Relaxed structures: Cd2HfO4

In Cd2HfO4, every Hf atom was replaced by Si, Ti, Ge or Pb. Each began in the structure of Cd2HfO4, and the atoms and the lattice relaxed within its symmetry.

Cd2HfO4 (C2/m), relaxed in r2SCAN (our DFT code):
{"group": "C2/m", "cell": {"a": 11.129, "b": 3.277, "c": 5.735, "beta": 114.99}, "sites": [["Cd", "4i", 0.1826, 0.5, 0.6662], ["Hf", "2a", 0, 0, 0], ["O", "4i", 0.1142, 0.5, 0.9661], ["O", "4i", 0.1207, 0, 0.3865]]}

Cd2HfO4 (C2/m), relaxed in PBEsol (our DFT code):
{"group": "C2/m", "cell": {"a": 11.076, "b": 3.272, "c": 5.714, "beta": 114.7}, "sites": [["Cd", "4i", 0.1823, 0.5, 0.6653], ["Hf", "2a", 0, 0, 0], ["O", "4i", 0.1132, 0.5, 0.963], ["O", "4i", 0.1214, 0, 0.3864]]}

Cd2HfO4 (C2/m), relaxed in AM05 (VASP):
{"group": "C2/m", "cell": {"a": 11.122, "b": 3.271, "c": 5.729, "beta": 114.54}, "sites": [["Cd", "4i", 0.182, 0.5, 0.6643], ["Hf", "2a", 0, 0, 0], ["O", "4i", 0.1109, 0.5, 0.9597], ["O", "4i", 0.1212, 0, 0.383]]}

Cd2SiO4 (C2/m), unstable to distortion according to a learned potential, relaxed in r2SCAN (our DFT code):
{"group": "C2/m", "cell": {"a": 10.331, "b": 2.94, "c": 5.638, "beta": 118.07}, "sites": [["Cd", "4i", 0.1737, 0.5, 0.6701], ["O", "4i", 0.0973, 0, 0.3431], ["O", "4i", 0.1173, 0.5, 0.9951], ["Si", "2a", 0, 0, 0]]}

Cd2SiO4 (C2/m), unstable to distortion according to a learned potential, relaxed in AM05 (VASP):
{"group": "C2/m", "cell": {"a": 10.398, "b": 2.951, "c": 5.639, "beta": 117.67}, "sites": [["Cd", "4i", 0.1743, 0.5, 0.6687], ["O", "4i", 0.1023, 0, 0.3428], ["O", "4i", 0.114, 0.5, 0.9864], ["Si", "2a", 0, 0, 0]]}

Cd2SiO4 (C2/m), unstable to distortion according to a learned potential, relaxed in r2SCAN+rVV10 (our DFT code):
{"group": "C2/m", "cell": {"a": 10.199, "b": 2.924, "c": 5.644, "beta": 118.02}, "sites": [["Cd", "4i", 0.1721, 0.5, 0.6701], ["O", "4i", 0.0931, 0, 0.3431], ["O", "4i", 0.1204, 0.5, 0.0021], ["Si", "2a", 0, 0, 0]]}

Cd2TiO4 (C2/m), unstable to distortion according to a learned potential, relaxed in PBEsol (our DFT code):
{"group": "C2/m", "cell": {"a": 10.634, "b": 3.096, "c": 5.717, "beta": 117.61}, "sites": [["Cd", "4i", 0.1803, 0.5, 0.6766], ["O", "4i", 0.1055, 0, 0.373], ["O", "4i", 0.1226, 0.5, 0.994], ["Ti", "2a", 0, 0, 0]]}

Cd2TiO4 (C2/m), unstable to distortion according to a learned potential, relaxed in AM05 (VASP):
{"group": "C2/m", "cell": {"a": 10.698, "b": 3.107, "c": 5.733, "beta": 117.61}, "sites": [["Cd", "4i", 0.1811, 0.5, 0.6771], ["O", "4i", 0.1056, 0, 0.372], ["O", "4i", 0.1217, 0.5, 0.9928], ["Ti", "2a", 0, 0, 0]]}

Cd2TiO4 (C2/m), unstable to distortion according to a learned potential, relaxed in r2SCAN+rVV10 (our DFT code):
{"group": "C2/m", "cell": {"a": 10.561, "b": 3.09, "c": 5.745, "beta": 117.87}, "sites": [["Cd", "4i", 0.1784, 0.5, 0.6765], ["O", "4i", 0.1021, 0, 0.3724], ["O", "4i", 0.126, 0.5, 0.002], ["Ti", "2a", 0, 0, 0]]}

Cd2GeO4 (C2/m), relaxed in r2SCAN (our DFT code):
{"group": "C2/m", "cell": {"a": 10.555, "b": 3.068, "c": 5.689, "beta": 117.6}, "sites": [["Cd", "4i", 0.1764, 0.5, 0.67], ["Ge", "2a", 0, 0, 0], ["O", "4i", 0.1058, 0, 0.3599], ["O", "4i", 0.1203, 0.5, 0.9909]]}

Cd2GeO4 (C2/m), relaxed in AM05 (VASP):
{"group": "C2/m", "cell": {"a": 10.638, "b": 3.09, "c": 5.68, "beta": 117.21}, "sites": [["Cd", "4i", 0.1768, 0.5, 0.6685], ["Ge", "2a", 0, 0, 0], ["O", "4i", 0.1103, 0, 0.3593], ["O", "4i", 0.1172, 0.5, 0.9829]]}

Cd2GeO4 (C2/m), relaxed in r2SCAN+rVV10 (our DFT code):
{"group": "C2/m", "cell": {"a": 10.41, "b": 3.051, "c": 5.697, "beta": 117.65}, "sites": [["Cd", "4i", 0.1747, 0.5, 0.6702], ["Ge", "2a", 0, 0, 0], ["O", "4i", 0.1019, 0, 0.36], ["O", "4i", 0.1237, 0.5, 0.9982]]}

Cd2PbO4 (C2/m), relaxed in PBEsol (our DFT code) (doubtful: two programs disagree under PBEsol):
{"group": "C2/m", "cell": {"a": 11.324, "b": 3.426, "c": 5.687, "beta": 114.81}, "sites": [["Cd", "4i", 0.1839, 0.5, 0.6651], ["O", "4i", 0.1228, 0.5, 0.9721], ["O", "4i", 0.1291, 0, 0.4007], ["Pb", "2a", 0, 0, 0]]}

Cd2PbO4 (C2/m), relaxed in AM05 (VASP):
{"group": "C2/m", "cell": {"a": 11.417, "b": 3.441, "c": 5.708, "beta": 114.61}, "sites": [["Cd", "4i", 0.1833, 0.5, 0.6627], ["O", "4i", 0.1197, 0.5, 0.9661], ["O", "4i", 0.1299, 0, 0.3977], ["Pb", "2a", 0, 0, 0]]}

Cd2PbO4 (C2/m), relaxed in r2SCAN+rVV10 (our DFT code):
{"group": "C2/m", "cell": {"a": 11.227, "b": 3.393, "c": 5.708, "beta": 115.78}, "sites": [["Cd", "4i", 0.1854, 0.5, 0.6713], ["O", "4i", 0.1242, 0, 0.4024], ["O", "4i", 0.1283, 0.5, 0.9859], ["Pb", "2a", 0, 0, 0]]}

Cd2GeO4 (C2/m), held on the lattice of Cd2HfO4, relaxed in r2SCAN (our DFT code):
{"group": "C2/m", "cell": {"a": 11.129, "b": 3.277, "c": 5.735, "beta": 114.99}, "sites": [["Cd", "4i", 0.1653, 0.5, 0.6357], ["Ge", "2a", 0, 0, 0], ["O", "4i", 0.0929, 0.5, 0.9283], ["O", "4i", 0.1264, 0, 0.3403]]}

Cd2GeO4 (C2/m), held on the lattice of Cd2HfO4, relaxed in PBEsol (our DFT code):
{"group": "C2/m", "cell": {"a": 11.076, "b": 3.272, "c": 5.714, "beta": 114.7}, "sites": [["Cd", "4i", 0.1628, 0.5, 0.6315], ["Ge", "2a", 0, 0, 0], ["O", "4i", 0.0923, 0.5, 0.9259], ["O", "4i", 0.1286, 0, 0.3413]]}

Cd2GeO4 (C2/m), held on the lattice of Cd2HfO4, relaxed in AM05 (VASP):
{"group": "C2/m", "cell": {"a": 11.122, "b": 3.271, "c": 5.729, "beta": 114.53}, "sites": [["Cd", "4i", 0.1618, 0.5, 0.6289], ["Ge", "2a", 0, 0, 0], ["O", "4i", 0.0906, 0.5, 0.9228], ["O", "4i", 0.1289, 0, 0.3382]]}

Cd2GeO4 (C2/m), held on the lattice of Cd2HfO4, relaxed in r2SCAN+rVV10 (our DFT code):
{"group": "C2/m", "cell": {"a": 10.984, "b": 3.258, "c": 5.74, "beta": 115.5}, "sites": [["Cd", "4i", 0.1702, 0.5, 0.6477], ["Ge", "2a", 0, 0, 0], ["O", "4i", 0.1009, 0.5, 0.9461], ["O", "4i", 0.1216, 0, 0.347]]}
